Crystal record: VFe2Pd6 (Fmmm)

The starting structure is a calculated one from the Alexandria database (agm005651476).

How was it computed?
The DFT code relaxed the cell in PBEsol, with the DFT code's soft PAW datasets, plane waves to 420 eV, Gaussian smearing of 0.1 eV. A copy was also relaxed with the machine-learned potential PET-OMat-S.

Computing times, on virtual CPUs of a shared AMD EPYC server
Method | k-points | One run
PBEsol | 10×10×10 | 3.5 min on 2 CPUs
r2SCAN | 10×10×10 | 1.9 min on 2 CPUs
PET-OMat-S | n/a | under 1 s on 1 CPU
PBEsol+DMFT (w2dynamics) | 10×10×10 | not given
One run is the wall time to compute the 9-atom cell from scratch, at fixed geometry with those k-points, plus any analysis of its bands, orbitals and charges, which differs between methods. DMFT's k-points and times are for primitive cells, which can have fewer atoms, and one run covers its bands and all the iterations of its loop.

Bulk VFe2Pd6 was computed with parallel spins. At its relaxed geometry under PBEsol, the lower of two antiparallel starts ends about 25 meV per magnetic atom higher, and no other order was tried. The k-mesh alone can make changes of about 3% in the density of states, so its trend here is hardly resolved.

Where are the atoms?
data_VFe2Pd6
_symmetry_space_group_name_H-M 'Fmmm'
_symmetry_Int_Tables_number 69
_cell_length_a 3.834
_cell_length_b 11.211
_cell_length_c 11.492
_cell_angle_alpha 90
_cell_angle_beta 90
_cell_angle_gamma 90
loop_
_atom_site_label
_atom_site_fract_x
_atom_site_fract_y
_atom_site_fract_z
V1 0 0 0
Fe1 0 0 0.3343
Pd1 0 0.3419 0
Pd2 0 0.1578 0.1667

What does the calculation predict?
Property | Method and value
Formation energy (eV/atom) | PET-OMat-S gives −0.187
Volume per atom (Å³) | PET-OMat-S gives 14.42
Bulk modulus (GPa) | PET-OMat-S gives 150

The hybrid HSE06 in a DFT program has no result, as its electronic state failed the program's own checks. Dynamical mean-field theory (PBEsol+DMFT in w2dynamics; U = 6.6 eV and J = 0.82 eV on Fe d; U = 5.1 eV and J = 0.7 eV on Pd d; U = 4.9 eV and J = 0.64 eV on V d) describes the paramagnet at 600 K. Such results depend on U and J. The paramagnet is a bad metal, in which d electrons of Fe scatter too strongly to form quasiparticles, so it has no mass enhancement. It has unscreened d moments of up to 2.6 μB.

What is known of its stability?
At 0 K, PBEsol finds no imaginary vibration at the zone centre.